Cubic HfZrNiAl from first principles

The starting structure is that of Zr2TiAl (Fm-3m), with Ti replaced by Hf and half of the Zr replaced by Ni in one ordered arrangement.

How was it computed?
GPAW relaxed the cell in PBEsol, with GPAW's PBE PAW data sets, plane waves to 600 eV, Gaussian smearing of 0.1 eV. A copy was also relaxed with the machine-learned potential PET-OMat-S and PBE (VASP).

Computing times, on virtual CPUs of a shared server
Method | k-points | One run
PBEsol (GPAW) | 10×10×10 | 2.7 min on 2 CPUs
PBE (VASP) | 10×10×10 | not given
r2SCAN (VASP) | 10×10×10 | not given
PET-OMat-S | n/a | under 1 s on 1 CPU
One run is the wall time to compute the 4-atom cell from scratch, at fixed geometry with those k-points, plus any analysis of its bands, orbitals and charges, which differs between methods.

A machine-learned potential finds that this structure, once disturbed, distorts and gains at least 415 meV per atom. The density of states is a broadened average over interpolated bands, and can be 20% or more from the value at the Fermi level itself. The properties listed below are for a state with no moment on Ni. The Fermi velocity is from interpolated bands, which at times puts it 10 to 20% too low.

Where are the atoms?
The crystal is cubic (F-43m). Its primitive cell in extended XYZ format, in Å:
4
Lattice="0 3.2333 3.2333 3.2333 0 3.2333 3.2333 3.2333 0" pbc="T T T"
Al 0 0 0
Ni 4.85 4.85 4.85
Zr 1.617 1.617 1.617
Hf 3.233 3.233 3.233

What is known of its stability?
At 0 K, PET-OMat-S finds it unstable against strain. In PBEsol it is unstable against its elements.

What does the calculation predict?
Property | PBEsol | PET-OMat-S | PBE
Formation energy (eV/atom) | 0.021 | 0.019 | 0.027
Volume per atom (Å³) | 16.90 | 17.50 | 17.58
Density of states at E_F (states/eV per atom) | 1.68 | n/a | 1.72
Mean Fermi velocity (10⁵ m/s) | 2.1 | n/a | 2.0

It has no band gap in PBEsol, and the states at the Fermi level are mainly Zr d and Hf d.